Relaxed structures: Fe4Co3Ni

One point defect at a time was put into Fe4Co3Ni: Co vacancy (site 2 of 2); Fe-on-Co antisite (site 2 of 2); Ni vacancy. The perfect cell has 32 atoms. Its lattice was held, and the atoms relaxed.

Fe4Co3Ni (R-3m), spin-polarized, relaxed in r2SCAN:
{"group": "R-3m", "cell": {"a": 4.015, "c": 19.679}, "sites": [["Co", "3b", 0, 0, 0.5], ["Co", "6c", 0, 0, 0.2511], ["Fe", "6c", 0, 0, 0.126], ["Fe", "6c", 0, 0, 0.3762], ["Ni", "3a", 0, 0, 0]]}

Fe4Co3Ni (R-3m), spin-polarized, relaxed in PBEsol:
{"group": "R-3m", "cell": {"a": 3.961, "c": 19.404}, "sites": [["Co", "3b", 0, 0, 0.5], ["Co", "6c", 0, 0, 0.2514], ["Fe", "6c", 0, 0, 0.1259], ["Fe", "6c", 0, 0, 0.3763], ["Ni", "3a", 0, 0, 0]]}

A neutral Co vacancy (site 2 of 2) in Fe4Co3Ni (R-3m), 32-atom cell, spin-polarized, relaxed in r2SCAN:
{"group": "R3m", "cell": {"a": 8.031, "c": 19.679}, "sites": [["Co", "3a", 0, 0, 0.2508], ["Co", "3a", 0, 0, 0.5003], ["Co", "9b", 0.0008, 0.5004, 0.7488], ["Co", "9b", 0.1669, 0.3338, 0.5846], ["Co", "9b", 0.1683, 0.3366, 0.8342], ["Fe", "3a", 0, 0, 0.125], ["Fe", "3a", 0, 0, 0.3774], ["Fe", "3a", 0, 0, 0.6278], ["Fe", "3a", 0, 0, 0.8693], ["Fe", "9b", 0.0033, 0.5016, 0.624], ["Fe", "9b", 0.0137, 0.5069, 0.3776], ["Fe", "9b", 0.1681, 0.3361, 0.207], ["Fe", "9b", 0.1712, 0.3424, 0.4583], ["Ni", "3a", 0, 0, 0.0003], ["Ni", "9b", 0.0075, 0.5037, 0.9989]]}

A neutral Co vacancy (site 2 of 2) in Fe4Co3Ni (R-3m), 32-atom cell, spin-polarized, relaxed in PBEsol:
{"group": "R3m", "cell": {"a": 7.923, "c": 19.404}, "sites": [["Co", "3a", 0, 0, 0.4989], ["Co", "3a", 0, 0, 0.7488], ["Co", "9b", 0.0056, 0.5028, 0.4982], ["Co", "9b", 0.1669, 0.3338, 0.0821], ["Co", "9b", 0.1673, 0.3347, 0.5846], ["Fe", "3a", 0, 0, 0.1314], ["Fe", "3a", 0, 0, 0.3698], ["Fe", "3a", 0, 0, 0.6213], ["Fe", "3a", 0, 0, 0.875], ["Fe", "9b", 0.0038, 0.5019, 0.1267], ["Fe", "9b", 0.0142, 0.5071, 0.8765], ["Fe", "9b", 0.1699, 0.3399, 0.709], ["Fe", "9b", 0.1779, 0.3559, 0.9548], ["Ni", "3a", 0, 0, 0.9982], ["Ni", "9b", 0.1733, 0.3466, 0.3365]]}

A neutral Fe-on-Co antisite (site 2 of 2) in Fe4Co3Ni (R-3m), 32-atom cell, spin-polarized, relaxed in r2SCAN:
{"group": "R3m", "cell": {"a": 8.031, "c": 19.679}, "sites": [["Co", "3a", 0, 0, 0.2511], ["Co", "3a", 0, 0, 0.5], ["Co", "9b", 0.0001, 0.5001, 0.2511], ["Co", "9b", 0.1667, 0.3335, 0.0822], ["Co", "9b", 0.1669, 0.3339, 0.8335], ["Fe", "3a", 0, 0, 0.126], ["Fe", "3a", 0, 0, 0.3763], ["Fe", "3a", 0, 0, 0.6239], ["Fe", "3a", 0, 0, 0.7491], ["Fe", "3a", 0, 0, 0.8742], ["Fe", "9b", 0.0001, 0.5, 0.1261], ["Fe", "9b", 0.0003, 0.5001, 0.6239], ["Fe", "9b", 0.1668, 0.3336, 0.2072], ["Fe", "9b", 0.1669, 0.3338, 0.7094], ["Ni", "3a", 0, 0, 0], ["Ni", "9b", 0.0008, 0.5004, 0.9997]]}

A neutral Fe-on-Co antisite (site 2 of 2) in Fe4Co3Ni (R-3m), 32-atom cell, spin-polarized, relaxed in PBEsol:
{"group": "R3m", "cell": {"a": 7.923, "c": 19.404}, "sites": [["Co", "3a", 0, 0, 0.5001], ["Co", "3a", 0, 0, 0.7487], ["Co", "9b", 0.0002, 0.5001, 0.2513], ["Co", "9b", 0.0005, 0.5002, 0.4999], ["Co", "9b", 0.1667, 0.3335, 0.0821], ["Fe", "3a", 0, 0, 0.1259], ["Fe", "3a", 0, 0, 0.251], ["Fe", "3a", 0, 0, 0.3762], ["Fe", "3a", 0, 0, 0.6238], ["Fe", "3a", 0, 0, 0.8743], ["Fe", "9b", 0.0001, 0.5001, 0.1259], ["Fe", "9b", 0.0004, 0.5002, 0.6238], ["Fe", "9b", 0.0004, 0.5002, 0.8741], ["Fe", "9b", 0.1667, 0.3335, 0.7095], ["Ni", "3a", 0, 0, 0.0002], ["Ni", "9b", 0.1667, 0.3333, 0.3334]]}

A neutral Ni vacancy in Fe4Co3Ni (R-3m), 32-atom cell, spin-polarized, relaxed in r2SCAN:
{"group": "R-3m", "cell": {"a": 8.031, "c": 19.679}, "sites": [["Co", "3b", 0, 0, 0.5], ["Co", "6c", 0, 0, 0.2515], ["Co", "9d", 0, 0.5, 0.5], ["Co", "18h", 0.0045, 0.5023, 0.2499], ["Fe", "6c", 0, 0, 0.1219], ["Fe", "6c", 0, 0, 0.3753], ["Fe", "18h", 0.0033, 0.5017, 0.8742], ["Fe", "18h", 0.0149, 0.5075, 0.6256], ["Ni", "9e", 0, 0.5, 0]]}

A neutral Ni vacancy in Fe4Co3Ni (R-3m), 32-atom cell, spin-polarized, relaxed in PBEsol:
{"group": "R-3m", "cell": {"a": 7.923, "c": 19.404}, "sites": [["Co", "3b", 0, 0, 0.5], ["Co", "6c", 0, 0, 0.2518], ["Co", "9d", 0, 0.5, 0.5], ["Co", "18h", 0.0057, 0.5029, 0.2497], ["Fe", "6c", 0, 0, 0.1206], ["Fe", "6c", 0, 0, 0.3753], ["Fe", "18h", 0.0038, 0.5019, 0.8744], ["Fe", "18h", 0.0166, 0.5083, 0.6261], ["Ni", "9e", 0, 0.5, 0]]}
